Relaxed structures: Sr2MnCoO6

A uniaxial stress strained Sr2MnCoO6 along [110]. Positive strain is tensile. The atoms and the rest of the lattice relaxed, so that the only stress is the imposed one.

Sr2MnCoO6 (Fm-3m), spin-polarized, unstable to distortion according to a learned potential, relaxed in PBE (VASP):
{"group": "Fm-3m", "cell": {"a": 7.694}, "sites": [["Co", "4b", 0, 0, 0.5], ["Mn", "4a", 0, 0, 0], ["O", "24e", 0, 0, 0.2494], ["Sr", "8c", 0.25, 0.25, 0.25]]}

Sr2MnCoO6 (Fm-3m), -0.8% uniaxial strain along [110], spin-polarized, relaxed in PBE (VASP):
{"group": "Immm", "cell": {"a": 5.397, "b": 5.444, "c": 7.717}, "sites": [["Co", "2c", 0, 0, 0.5], ["Mn", "2a", 0, 0, 0], ["O", "4i", 0, 0, 0.249], ["O", "8n", 0.2496, 0.2497, 0], ["Sr", "4j", 0, 0.5, 0.2499]]}

Sr2MnCoO6 (Fm-3m), -1.6% uniaxial strain along [110], spin-polarized, relaxed in PBE (VASP):
{"group": "Immm", "cell": {"a": 5.353, "b": 5.45, "c": 7.743}, "sites": [["Co", "2c", 0, 0, 0.5], ["Mn", "2a", 0, 0, 0], ["O", "4i", 0, 0, 0.2485], ["O", "8n", 0.2497, 0.25, 0], ["Sr", "4j", 0, 0.5, 0.2497]]}

Sr2MnCoO6 (Fm-3m), -2.4% uniaxial strain along [110], spin-polarized, relaxed in PBE (VASP):
{"group": "Immm", "cell": {"a": 5.31, "b": 5.456, "c": 7.768}, "sites": [["Co", "2c", 0, 0, 0.5], ["Mn", "2a", 0, 0, 0], ["O", "4i", 0, 0, 0.2482], ["O", "8n", 0.2499, 0.2504, 0], ["Sr", "4j", 0, 0.5, 0.2496]]}

Sr2MnCoO6 (Fm-3m), -2.4% uniaxial strain along [110], other dimensions held, spin-polarized, relaxed in PBE (VASP):
{"group": "Immm", "cell": {"a": 5.31, "b": 5.44, "c": 7.694}, "sites": [["Co", "2c", 0, 0, 0.5], ["Mn", "2a", 0, 0, 0], ["O", "4i", 0, 0, 0.249], ["O", "8n", 0.2498, 0.2502, 0], ["Sr", "4j", 0, 0.5, 0.2496]]}
